Relaxed structures: Ba2ZrTiO6

One point defect at a time was put into Ba2ZrTiO6: O vacancy; Ti-on-Zr antisite; Ba vacancy. The perfect cell has 40 atoms. Its lattice was held, and the atoms relaxed.

A neutral O vacancy in Ba2ZrTiO6 (Fm-3m), 40-atom cell, spin-polarized, relaxed in PBEsol:
{"group": "P4mm", "cell": {"a": 8.142, "c": 8.142}, "sites": [["Ba", "4d", 0.2458, 0.2458, 0.4984], ["Ba", "4d", 0.2459, 0.2459, 0.9978], ["O", "1a", 0, 0, 0.005], ["O", "1a", 0, 0, 0.4915], ["O", "1b", 0.5, 0.5, 0.4921], ["O", "2c", 0, 0.5, 0.5046], ["O", "2c", 0, 0.5, 0.9909], ["O", "4e", 0, 0.2434, 0.249], ["O", "4e", 0, 0.257, 0.747], ["O", "4f", 0.2463, 0.5, 0.7545], ["O", "4f", 0.2605, 0.5, 0.2396], ["Ti", "1a", 0, 0, 0.2484], ["Ti", "1b", 0.5, 0.5, 0.26], ["Ti", "2c", 0, 0.5, 0.7499], ["Zr", "1a", 0, 0, 0.7481], ["Zr", "1b", 0.5, 0.5, 0.7396], ["Zr", "2c", 0, 0.5, 0.2468]]}

A neutral Ti-on-Zr antisite in Ba2ZrTiO6 (Fm-3m), 40-atom cell, relaxed in PBEsol:
{"group": "R3m", "cell": {"a": 11.515, "c": 14.103}, "sites": [["Ba", "3a", 0, 0, 0.0031], ["Ba", "3a", 0, 0, 0.5011], ["Ba", "9b", 0.0021, 0.501, 0.0002], ["Ba", "9b", 0.1686, 0.3372, 0.8347], ["O", "9b", 0.0805, 0.1609, 0.1756], ["O", "9b", 0.0811, 0.1623, 0.6719], ["O", "9b", 0.1619, 0.0809, 0.8341], ["O", "9b", 0.1698, 0.0849, 0.3409], ["O", "18c", 0.0051, 0.2513, 0.0071], ["O", "18c", 0.085, 0.4123, 0.1684], ["Ti", "3a", 0, 0, 0.2411], ["Ti", "3a", 0, 0, 0.7518], ["Ti", "9b", 0.1716, 0.3433, 0.0809], ["Zr", "9b", 0.1671, 0.3341, 0.5854]]}

A neutral Ba vacancy in Ba2ZrTiO6 (Fm-3m), 40-atom cell, spin-polarized, relaxed in PBEsol:
{"group": "P-43m", "cell": {"a": 8.142}, "sites": [["Ba", "1b", 0.5, 0.5, 0.5], ["Ba", "3c", 0, 0.5, 0.5], ["Ba", "3d", 0, 0, 0.5], ["O", "12i", 0.0096, 0.2567, 0.2567], ["O", "12i", 0.2507, 0.2507, 0.4948], ["Ti", "4e", 0.2467, 0.2467, 0.2467], ["Zr", "4e", 0.2459, 0.2459, 0.7541]]}
